Crystal record: Nb5MoC3B3 (P3m1)

This crystal was derived from Nb5MoC3N3 (P3m1; itself made from NbN by substitution) by replacing N by B.

Method
r2SCAN: meta-GGA DFT (VASP), gave the structure
PBE: plane-wave DFT (VASP), relaxed for itself
PET-MAD-S 1.6: machine-learned potential, relaxed for itself

Computing times, on virtual CPUs of a shared server
Method | k-points | One run
r2SCAN (VASP) | 13×13×2 | 3 min on 4 CPUs
PBE (VASP) | 13×13×2 | 1.8 min on 4 CPUs
LAK (VASP) | 13×13×2 | 6 min on 4 CPUs
PET-MAD-S 1.6 | n/a | under 1 s on 1 CPU
One run is the wall time to compute the 12-atom cell from scratch, at fixed geometry with those k-points, plus any analysis of its bands, orbitals and charges, which differs between methods.

The density of states is a broadened average over interpolated bands, and can be 20% or more from the value at the Fermi level itself. The formation energy's elemental references include diamond-cubic C.

Properties
Property | r2SCAN | PBE | PET-MAD-S 1.6
Formation energy (eV/atom) | −0.503 | −0.458 | −0.543
Volume per atom (Å³) | 11.56 | 11.59 | 11.65
Bulk modulus (GPa) | n/a | n/a | 302
Density of states within 0.4 eV of E_F (states/eV per atom) | 0.42 | 0.45 | n/a

It has no band gap in r2SCAN, and the states at the Fermi level are mainly Nb d.

Stability
At 0 K, PET-MAD-S 1.6 finds it unstable, with imaginary vibration in a supercell of 48 atoms (down to 232i cm⁻¹).

Structure
data_Nb5MoC3B3
_symmetry_space_group_name_H-M 'P3m1'
_symmetry_Int_Tables_number 156
_cell_length_a 3.259
_cell_length_b 3.259
_cell_length_c 15.083
_cell_angle_alpha 90
_cell_angle_beta 90
_cell_angle_gamma 120
loop_
_atom_site_label
_atom_site_fract_x
_atom_site_fract_y
_atom_site_fract_z
C1 0 0 0.1661
C2 0 0 0.9942
C3 0 0 0.5054
B1 0 0 0.3353
B2 0 0 0.818
B3 0 0 0.6811
Nb1 0.6667 0.3333 0.2481
Nb2 0.3333 0.6667 0.0816
Nb3 0.6667 0.3333 0.5833
Nb4 0.3333 0.6667 0.4219
Nb5 0.6667 0.3333 0.9155
Mo1 0.3333 0.6667 0.7497